Computed properties of CsYZn8 (C2/m)

The starting structure is that of BaAl4 (I4/mmm), with Ba replaced by equal parts of Cs and Y and Al replaced by Zn in one ordered arrangement.

How was it computed?
The geometry is from PBE (our DFT code, 420 eV cutoff) under symmetry constraints. Values from the machine-learned potential PET-OMat-S follow a separate relaxation.

Computing times, on virtual CPUs of a shared Intel Xeon (Granite Rapids) server
Method | k-points | One run
PBE (our DFT code) | 8×8×4 | 5 min on 1 CPU
r2SCAN (our DFT code) | 8×8×4 | 2.8 min on 2 CPUs
PET-OMat-S | n/a | under 1 s on 1 CPU
One run is the wall time to compute the 10-atom cell from scratch, at fixed geometry with those k-points, plus any analysis of its bands, orbitals and charges, which differs between methods.

A machine-learned potential finds that this structure, once disturbed, distorts and gains at least 53 meV per atom. The density of states is a broadened average over interpolated bands, and can be 20% or more from the value at the Fermi level itself.

Where are the atoms?
The crystal is monoclinic, C2/m (No. 12), with a = 12.748 Å, b = 4.397 Å, c = 9.367 Å, β = 105.6°. Its sites are Zn 4i (0.2196, 0, 0.718), 4i (0.2131, 0, 0.392), 4i (0.3894, 0, 0.298), 4i (0.6009, 0, 0.361); Y 2c (0, 0, 1/2); Cs 2a (0, 0, 0).

What does the calculation predict?
Formation energy (eV/atom): PBE gives −0.057, PET-OMat-S gives −0.060
Volume per atom (Å³): PBE gives 25.28, PET-OMat-S gives 24.78
Bulk modulus (GPa): PET-OMat-S gives 19
Density of states at E_F (states/eV per atom): PBE gives 0.41

It has no band gap in PBE. Local-orbital PBEsol in the program SIESTA has no result, as its relaxation didn't settle in 14 steps.

What is known of its stability?
At 0 K, PET-OMat-S finds a vibration that is very soft or unstable.